Relaxed structures: SnPbGe2Te6

Biaxial strain was applied to SnPbGe2Te6 in the (0001) plane. Positive strain is tensile. The atoms and the rest of the lattice relaxed, so that the only stress is the imposed one.

SnPbGe2Te6 (P312), relaxed in LDA (VASP):
{"group": "P312", "cell": {"a": 7.142, "c": 6.878}, "sites": [["Ge", "2g", 0, 0, 0.1773], ["Pb", "1c", "1/3", "2/3", 0], ["Sn", "1e", "2/3", "1/3", 0], ["Te", "6l", 0.3504, 0.0123, 0.2955]]}

SnPbGe2Te6 (P312), -1% biaxial strain in the (0001) plane, relaxed in r2SCAN+rVV10 (our DFT code):
{"group": "P312", "cell": {"a": 7.159, "c": 7.396}, "sites": [["Ge", "2g", 0, 0, 0.1646], ["Pb", "1c", "1/3", "2/3", 0], ["Sn", "1e", "2/3", "1/3", 0], ["Te", "6l", 0.3533, 0.0236, 0.2726]]}

SnPbGe2Te6 (P312), -1% biaxial strain in the (0001) plane, relaxed in rVV10 (our DFT code):
{"group": "P312", "cell": {"a": 7.312, "c": 7.193}, "sites": [["Ge", "2g", 0, 0, 0.1744], ["Pb", "1c", "1/3", "2/3", 0], ["Sn", "1e", "2/3", "1/3", 0], ["Te", "6l", 0.3484, 0.012, 0.2903]]}

SnPbGe2Te6 (P312), -1% biaxial strain in the (0001) plane, relaxed in LDA (VASP):
{"group": "P312", "cell": {"a": 7.071, "c": 6.939}, "sites": [["Ge", "2g", 0, 0, 0.1759], ["Pb", "1c", "1/3", "2/3", 0], ["Sn", "1e", "2/3", "1/3", 0], ["Te", "6l", 0.3523, 0.0122, 0.2954]]}

SnPbGe2Te6 (P312), -0.5% biaxial strain in the (0001) plane, relaxed in r2SCAN+rVV10 (our DFT code):
{"group": "P312", "cell": {"a": 7.195, "c": 7.383}, "sites": [["Ge", "2g", 0, 0, 0.1649], ["Pb", "1c", "1/3", "2/3", 0], ["Sn", "1e", "2/3", "1/3", 0], ["Te", "6l", 0.3529, 0.0245, 0.2718]]}

SnPbGe2Te6 (P312), -0.5% biaxial strain in the (0001) plane, relaxed in rVV10 (our DFT code):
{"group": "P312", "cell": {"a": 7.349, "c": 7.16}, "sites": [["Ge", "2g", 0, 0, 0.1751], ["Pb", "1c", "1/3", "2/3", 0], ["Sn", "1e", "2/3", "1/3", 0], ["Te", "6l", 0.3475, 0.012, 0.2905]]}

SnPbGe2Te6 (P312), -0.5% biaxial strain in the (0001) plane, relaxed in LDA (VASP):
{"group": "P312", "cell": {"a": 7.106, "c": 6.909}, "sites": [["Ge", "2g", 0, 0, 0.1766], ["Pb", "1c", "1/3", "2/3", 0], ["Sn", "1e", "2/3", "1/3", 0], ["Te", "6l", 0.3513, 0.0122, 0.2955]]}

SnPbGe2Te6 (P312), +0.5% biaxial strain in the (0001) plane, relaxed in r2SCAN+rVV10 (our DFT code):
{"group": "P312", "cell": {"a": 7.267, "c": 7.357}, "sites": [["Ge", "2g", 0, 0, 0.1653], ["Pb", "1c", "1/3", "2/3", 0], ["Sn", "1e", "2/3", "1/3", 0], ["Te", "6l", 0.3519, 0.0262, 0.2703]]}

SnPbGe2Te6 (P312), +0.5% biaxial strain in the (0001) plane, relaxed in rVV10 (our DFT code):
{"group": "P312", "cell": {"a": 7.423, "c": 7.095}, "sites": [["Ge", "2g", 0, 0, 0.1765], ["Pb", "1c", "1/3", "2/3", 0], ["Sn", "1e", "2/3", "1/3", 0], ["Te", "6l", 0.3455, 0.0117, 0.2909]]}

SnPbGe2Te6 (P312), +0.5% biaxial strain in the (0001) plane, relaxed in LDA (VASP):
{"group": "P312", "cell": {"a": 7.178, "c": 6.846}, "sites": [["Ge", "2g", 0, 0, 0.178], ["Pb", "1c", "1/3", "2/3", 0], ["Sn", "1e", "2/3", "1/3", 0], ["Te", "6l", 0.3495, 0.0122, 0.2956]]}

SnPbGe2Te6 (P312), +1% biaxial strain in the (0001) plane, relaxed in r2SCAN+rVV10 (our DFT code):
{"group": "P312", "cell": {"a": 7.304, "c": 7.345}, "sites": [["Ge", "2g", 0, 0, 0.1655], ["Pb", "1c", "1/3", "2/3", 0], ["Sn", "1e", "2/3", "1/3", 0], ["Te", "6l", 0.3514, 0.0269, 0.2696]]}

SnPbGe2Te6 (P312), +1% biaxial strain in the (0001) plane, relaxed in rVV10 (our DFT code):
{"group": "P312", "cell": {"a": 7.46, "c": 7.073}, "sites": [["Ge", "2g", 0, 0, 0.1769], ["Pb", "1c", "1/3", "2/3", 0], ["Sn", "1e", "2/3", "1/3", 0], ["Te", "6l", 0.3451, 0.0123, 0.2902]]}

SnPbGe2Te6 (P312), +1% biaxial strain in the (0001) plane, relaxed in LDA (VASP):
{"group": "P312", "cell": {"a": 7.213, "c": 6.813}, "sites": [["Ge", "2g", 0, 0, 0.1788], ["Pb", "1c", "1/3", "2/3", 0], ["Sn", "1e", "2/3", "1/3", 0], ["Te", "6l", 0.3485, 0.012, 0.2957]]}

SnPbGe2Te6 (P312), +1% biaxial strain in the (0001) plane, other dimensions held, relaxed in r2SCAN+rVV10 (our DFT code):
{"group": "P312", "cell": {"a": 7.304, "c": 7.371}, "sites": [["Ge", "2g", 0, 0, 0.1649], ["Pb", "1c", "1/3", "2/3", 0], ["Sn", "1e", "2/3", "1/3", 0], ["Te", "6l", 0.3516, 0.0273, 0.2688]]}

SnPbGe2Te6 (P312), +1% biaxial strain in the (0001) plane, other dimensions held, relaxed in rVV10 (our DFT code):
{"group": "P312", "cell": {"a": 7.46, "c": 7.128}, "sites": [["Ge", "2g", 0, 0, 0.1759], ["Pb", "1c", "1/3", "2/3", 0], ["Sn", "1e", "2/3", "1/3", 0], ["Te", "6l", 0.3449, 0.0123, 0.2888]]}

SnPbGe2Te6 (P312), +1% biaxial strain in the (0001) plane, other dimensions held, relaxed in LDA (VASP):
{"group": "P312", "cell": {"a": 7.213, "c": 6.879}, "sites": [["Ge", "2g", 0, 0, 0.1774], ["Pb", "1c", "1/3", "2/3", 0], ["Sn", "1e", "2/3", "1/3", 0], ["Te", "6l", 0.349, 0.0131, 0.2934]]}
